Relaxed structures: In2GaAlO6

In In2GaAlO6, one In atom in 6 (4-fold site) was replaced by Si, Zn or Cd. All runs used one cell of 30 atoms, in which the atoms and the lattice relaxed.

In2GaAlO6 (Cm), relaxed in PBEsol (VASP):
{"group": "Cm", "cell": {"a": 12.269, "b": 3.2, "c": 5.952, "beta": 96.64}, "sites": [["Al", "2a", 0.4007, 0.5, 0.1809], ["Ga", "2a", 0.3477, 0, 0.6613], ["In", "2a", 0.0686, 0, 0.8522], ["In", "2a", 0.146, 0.5, 0.3765], ["O", "2a", 0.0064, 0.5, 0.6593], ["O", "2a", 0.1677, 0, 0.1465], ["O", "2a", 0.1895, 0, 0.6196], ["O", "2a", 0.3336, 0.5, 0.4298], ["O", "2a", 0.3654, 0.5, 0.8786], ["O", "2a", 0.4746, 0, 0.1952]]}

Si substituting for In (4-fold site) in In2GaAlO6 (Cm), 1 in 6, relaxed in PBEsol (VASP):
30
Lattice="-1.2758 3.1605 5.7965 -6.3049 4.7565 -0.1624 -6.3047 -4.7541 -0.1463" pbc="T T T"
O -4.502 1.579 0.232
O -10.468 -0.008 0.51
O -4.197 -1.575 0.566
Al -7.739 -1.574 0.992
Al -7.786 1.589 0.954
O -6.886 0.014 1.134
Al -1.429 -0.007 1.132
O -6.85 -3.167 1.186
O -6.881 3.163 1.2
In -11.048 1.607 1.701
In -4.792 0.003 1.777
In -4.77 3.13 1.778
O -8.959 -1.65 2.337
O -8.928 1.605 2.389
O -2.656 0.052 2.461
O -4.755 1.588 3.22
O -11.035 3.178 3.155
O -4.887 4.732 3.473
Ga -9.159 -0.009 3.823
O -7.273 -0.038 3.84
Ga -9.172 3.211 3.8
Ga -2.85 1.529 3.91
O -7.17 3.446 4.054
O -7.142 6.069 4.065
In -12.633 3.13 4.49
Si -6.25 4.747 4.463
In -6.369 1.613 4.565
O -9.283 1.595 4.996
O -9.452 4.767 4.983
O -2.965 3.124 5.132

Zn substituting for In (4-fold site) in In2GaAlO6 (Cm), 1 in 6, spin-polarized, relaxed in PBEsol (VASP):
30
Lattice="-1.2486 3.1792 5.7985 -6.3267 4.7675 -0.1882 -6.3278 -4.7687 -0.1889" pbc="T T T"
O -10.581 0.004 0.377
O -4.36 1.593 0.476
O -4.298 -1.599 0.56
Al -7.75 -1.593 0.935
Al -7.75 1.588 0.915
O -6.848 -3.183 1.132
O -6.872 -0.005 1.09
Al -1.43 0.001 1.146
O -6.862 3.183 1.144
In -11.061 1.581 1.671
In -4.783 0.017 1.803
In -4.733 3.167 1.818
O -8.944 -1.633 2.279
O -8.937 1.614 2.28
O -2.671 0.018 2.448
O -11.064 3.185 3.121
O -4.742 1.597 3.302
O -4.698 4.749 3.325
Ga -9.18 -0.005 3.749
Ga -9.19 3.206 3.728
O -7.28 -0.005 3.823
Ga -2.852 1.563 3.913
O -7.297 3.323 3.862
O -7.281 6.225 3.877
In -12.728 3.117 4.394
Zn -6.243 4.766 4.523
In -6.416 1.659 4.566
O -9.301 1.595 4.952
O -9.435 4.776 4.957
O -2.963 3.162 5.155

Cd substituting for In (4-fold site) in In2GaAlO6 (Cm), 1 in 6, spin-polarized, relaxed in PBEsol (VASP):
30
Lattice="-0.9828 3.1791 5.8745 -6.1004 4.7748 -0.4347 -6.1045 -4.7795 -0.4262" pbc="T T T"
O -10.344 -0.016 0.167
Al -7.525 -1.597 0.522
Al -7.493 1.58 0.501
O -4.225 -1.595 0.6
O -6.617 3.181 0.644
O -6.633 -3.186 0.653
O -6.604 -0.013 0.668
O -4.118 1.59 0.69
Al -1.422 0.002 0.951
In -10.853 1.589 1.495
O -8.551 1.575 1.931
O -8.554 -1.572 1.964
In -4.724 -0.007 1.96
In -4.747 3.178 1.955
O -2.457 -0.019 2.385
O -10.49 3.163 2.962
Ga -8.566 -0.001 3.302
Ga -8.588 3.187 3.289
O -4.382 1.594 3.425
O -6.646 3.167 3.371
O -4.358 4.784 3.371
O -6.656 6.375 3.366
O -6.625 0.001 3.464
Ga -2.489 1.573 3.741
In -12.219 3.138 4.22
O -8.592 1.595 4.596
O -8.659 4.759 4.588
In -6.123 1.634 4.669
Cd -6.066 4.782 4.726
O -2.488 3.176 5.029
